Pb7S5Se2 (R3m)

Pb7S5Se2 was derived from Cd7S5Se2 (R3m; itself made from CdS by substitution) by replacing Cd by Pb.

Structure relaxed by PBEsol in our DFT code. Also run on that structure: the hybrid HSE06 (VASP). Relaxed separately: the machine-learned potential PET-OMAD-S.

Computing times, on virtual CPUs of a shared AMD EPYC server
Method | k-points | One run
PBEsol (our DFT code) | 6×6×6 | 2.4 min on 1 CPU
r2SCAN (our DFT code) | 6×6×6 | 94 s on 2 CPUs
HISS (our DFT code) | 4×4×4 | 1.7 min on 6 CPUs
HSE06 (VASP) | 4×4×4 | not given
PET-OMAD-S | n/a | under 1 s on 1 CPU
One run is the wall time to compute the 14-atom cell from scratch, at fixed geometry with those k-points, plus any analysis of its bands, orbitals and charges, which differs between methods.

The cell's proportions changed by 58% as it relaxed. A machine-learned potential finds that this structure, once disturbed, distorts and gains at least 122 meV per atom. Spin-orbit coupling is left out of the properties listed below, though the crystal holds Pb. The formation energy's elemental references include the S8 molecule.

Trigonal, R3m (No. 160, hexagonal axes), with a = 5.016 Å, c = 54.405 Å
S 3a (0, 0, 0.0411), 3a (0, 0, 0.1871), 3a (0, 0, 0.9012), 3a (0, 0, 0.6145), 3a (0, 0, 0.3279)
Se 3a (0, 0, 0.7571), 3a (0, 0, 0.4730)
Pb 3a (0, 0, 0.9914), 3a (0, 0, 0.7048), 3a (0, 0, 0.4204), 3a (0, 0, 0.1371), 3a (0, 0, 0.8514), 3a (0, 0, 0.5648), 3a (0, 0, 0.2781)

Property | PBEsol | HSE06 | PET-OMAD-S
Band gap (eV) | 1.00 | 1.54 | n/a
Formation energy (eV/atom) | −0.417 | n/a | −0.397
Volume per atom (Å³) | 28.22 | n/a | 27.39
Harmonic-mean electron mass (m_e) | 0.598 | n/a | n/a

In PBEsol the gap is indirect; the valence edge is mainly Se p and S p; the conduction edge is mainly Pb p. r2SCAN in our DFT code disagrees on the formation energy, giving −0.563 eV/atom.

The polar vibrations of monochalcogenides of Ge, Sn or Pb are sensitive to the pseudopotential, the basis and, with a narrow gap or none, the k-mesh. Under one functional, two programs can differ on them by tens of cm⁻¹, and even on whether the cell is stable, so a difference between methods needn't come from the functional. At 0 K, PBEsol finds almost no stiffness against one strain.